Relaxed structures: Ti6GaN

Films of Ti6GaN with (11-20) faces were cut to different thicknesses. Each has the bulk's composition, and bare surfaces. Indices refer to the conventional cell of the ordered crystal (R-3). The in-plane lattice was held at the bulk's, and all atoms relaxed.

The (11-20) surface of Ti6GaN (R-3), 3.8 Å film, relaxed in r2SCAN:
8
Lattice="5.0543 -0.012 0 -1.8563 6.1798 0 0 0 16.2606" pbc="T T F"
Ti -0.25 5.24 6.684
Ti 4.205 0.439 7.113
Ti 1.523 1.757 7.603
N 2.527 -0.006 8.13
Ga -0.928 3.09 8.13
Ti 1.675 4.41 8.657
Ti -1.007 5.729 9.148
Ti 3.448 0.928 9.576

The (11-20) surface of Ti6GaN (R-3), 3.8 Å film, relaxed in PBEsol:
8
Lattice="5.0073 -0.0003 0 -1.8248 6.1382 0 0 0 16.2606" pbc="T T F"
Ti -0.236 5.214 6.693
Ti 4.171 0.455 7.12
Ti 1.548 1.759 7.588
N 2.504 0 8.13
Ga -0.912 3.069 8.13
Ti 1.634 4.379 8.673
Ti -0.989 5.683 9.141
Ti 3.418 0.924 9.567

The (11-20) surface of Ti6GaN (R-3), 7.7 Å film, relaxed in r2SCAN:
16
Lattice="5.0543 -0.012 0 -1.8563 6.1798 0 0 0 20.1103" pbc="T T F"
Ti -0.288 5.308 6.682
Ti 4.19 0.556 7.101
Ti 1.607 1.719 7.64
N 0.697 6.146 8.141
Ga -0.871 3.086 8.168
Ti 1.761 4.406 8.484
Ti -0.92 5.693 9.348
Ti 3.428 0.82 9.807
Ti 0.698 2.258 10.303
Ti 3.19 3.565 10.763
Ti 0.508 4.851 11.627
Ga 4.997 -0.008 11.942
N 1.573 3.111 11.969
Ti 2.519 1.359 12.471
Ti -0.064 2.522 13.009
Ti 2.558 3.95 13.429

The (11-20) surface of Ti6GaN (R-3), 7.7 Å film, relaxed in PBEsol:
16
Lattice="5.0073 -0.0003 0 -1.8248 6.1382 0 0 0 20.1103" pbc="T T F"
Ti -0.241 5.268 6.712
Ti 4.156 0.534 7.143
Ti 1.602 1.719 7.627
Ga -0.871 3.061 8.178
N 0.694 6.124 8.183
Ti 1.707 4.368 8.538
Ti -0.93 5.655 9.334
Ti 3.382 0.841 9.816
Ti 0.713 2.228 10.295
Ti 3.2 3.552 10.776
Ti 0.563 4.839 11.572
Ga 4.966 0.008 11.932
N 1.576 3.083 11.928
Ti 2.492 1.35 12.483
Ti -0.061 2.535 12.968
Ti 2.511 3.939 13.398

The (11-20) surface of Ti6GaN (R-3), 11.5 Å film, relaxed in r2SCAN:
24
Lattice="5.0543 -0.012 0 -1.8563 6.1798 0 0 0 23.9601" pbc="T T F"
Ti -0.317 5.31 6.684
Ti 4.195 0.573 7.07
Ti 1.591 1.728 7.647
N 0.699 6.155 8.113
Ga -0.867 3.094 8.161
Ti 1.784 4.416 8.457
Ti -0.882 5.694 9.374
Ti 3.515 0.78 9.755
Ti 0.688 2.31 10.297
Ti 3.175 3.551 10.746
Ti 0.628 4.86 11.61
Ga 0 0 11.98
N 1.599 3.084 11.98
Ti 2.57 1.308 12.35
Ti 0.023 2.617 13.214
Ti 2.51 3.858 13.663
Ti -0.317 5.388 14.205
Ti 4.08 0.474 14.586
Ti 1.414 1.752 15.503
N 2.499 0.013 15.847
Ga 4.065 3.074 15.799
Ti 1.607 4.439 16.313
Ti -0.997 5.595 16.89
Ti 3.515 0.858 17.276

The (11-20) surface of Ti6GaN (R-3), 11.5 Å film, relaxed in PBEsol:
24
Lattice="5.0073 -0.0003 0 -1.8248 6.1382 0 0 0 23.9601" pbc="T T F"
Ti -0.266 5.273 6.731
Ti 4.171 0.556 7.132
Ti 1.6 1.728 7.647
Ga -0.851 3.071 8.198
N 0.706 6.129 8.172
Ti 1.748 4.383 8.525
Ti -0.889 5.659 9.38
Ti 3.466 0.806 9.788
Ti 0.718 2.271 10.308
Ti 3.177 3.536 10.784
Ti 0.651 4.836 11.582
Ga 0 0 11.98
N 1.591 3.069 11.98
Ti 2.532 1.301 12.379
Ti 0.006 2.602 13.176
Ti 2.465 3.867 13.653
Ti -0.283 5.332 14.172
Ti 4.071 0.479 14.58
Ti 1.435 1.755 15.435
N 2.477 0.009 15.788
Ga 4.034 3.066 15.762
Ti 1.583 4.41 16.313
Ti -0.988 5.581 16.828
Ti 3.449 0.865 17.229
